YSc3Al4O12 (Pm)

This crystal was built from ScAlO3 (Pnma) by replacing 25% of the Sc by Y in an ordered pattern.

We optimised the atoms and lattice with plane-wave HSE06 in our DFT code, keeping the symmetry. For comparison we relaxed it with r2SCAN (our DFT code) and the machine-learned potential SevenNet-0.

Computing times, on virtual CPUs of a shared AMD EPYC server
Method | k-points | One run
HSE06 (our DFT code) | 3×2×3 | 96 s on 1 CPU
r2SCAN (our DFT code) | 4×3×4 | 54 s on 1 CPU
rMS-RPBEl (VASP) | 4×3×4 | not given
r2SCAN+D3(BJ)-ATM (our DFT code) | 4×3×4 | 56 s on 2 CPUs
HSE06+BSE (VASP) | 4×3×4 | not given
SevenNet-0 | n/a | under 1 s on 1 CPU
One run is the wall time to compute the 20-atom cell from scratch, at fixed geometry with those k-points, plus any analysis of its bands, orbitals and charges, which differs between methods. Semilocal runs correct the energies, forces and stresses of HSE06 (our DFT code) for a coarse k-mesh, and a single run's time leaves them out. The time of a method with +BSE in its name includes its semilocal bands and screening, but not the run whose gap it borrows.

The HSE06 k-mesh is coarse, which can put its gap about 0.05 eV off.

Property | Method and value
Band gap (eV) | HSE06 gives 6.48, r2SCAN gives 5.06
Formation energy (eV/atom) | HSE06 gives −3.432, r2SCAN gives −3.582, SevenNet-0 gives −3.299
Volume per atom (Å³) | HSE06 gives 9.49, r2SCAN gives 9.53, SevenNet-0 gives 9.81
Bulk modulus (GPa) | HSE06 gives 224, r2SCAN gives 224, SevenNet-0 gives 203
Harmonic-mean hole mass (m_e) | r2SCAN gives 1.12

In HSE06 the gap is indirect. Excitons were added by the Bethe-Salpeter equation (HSE06+BSE, in VASP), on PBEsol bands moved rigidly to the gap of HSE06. In tests, such excitons' binding energies lay up to 35% above those of published calculations. The ions are held still. In a polar crystal their screening weakens the real binding, at times severalfold if it is well under 1 eV. The equation's k-mesh and limited bands can put its refractive index 5% off, or 10% near the absorption edge. HSE06's gap is often 1 to 3 eV too narrow in a wide-gap crystal, and about 1 eV in a thin film, which puts the excitons too low by as much, and an index up to 15% too high. In HSE06+BSE, the lowest direct exciton's binding energy is 0.80 eV, the lowest bright exciton's energy is 5.94 eV and the mean refractive index at 589 nm is 2.06. The binding energy counts from the smallest direct gap, and that exciton is dark or weak.

At 0 K, PBEsol in our DFT code finds no imaginary vibration at the zone centre. Its HSE06 energy of mixing from ScAlO3 and YAlO3 in the Pnma structure is +13 meV/atom.

data_YSc3Al4O12
_symmetry_space_group_name_H-M 'Pm'
_symmetry_Int_Tables_number 6
_cell_length_a 4.984
_cell_length_b 7.251
_cell_length_c 5.251
_cell_angle_alpha 90
_cell_angle_beta 90.27
_cell_angle_gamma 90
loop_
_atom_site_label
_atom_site_fract_x
_atom_site_fract_y
_atom_site_fract_z
O1 0.3797 0 0.4746
O2 0.6199 0.5 0.5407
O3 0.8802 0.5 0.0477
O4 0.0905 0 0.9555
O5 0.3085 0.3106 0.1937
O6 0.6998 0.2002 0.7959
O7 0.8115 0.1928 0.3089
O8 0.1981 0.3149 0.698
Al1 0.9984 0.2542 0.9986
Al2 0.502 0.2538 0.5003
Y1 0.5174 0 0.0617
Sc1 0.4799 0.5 0.9278
Sc2 0.0183 0.5 0.4338
Sc3 0.9774 0 0.5673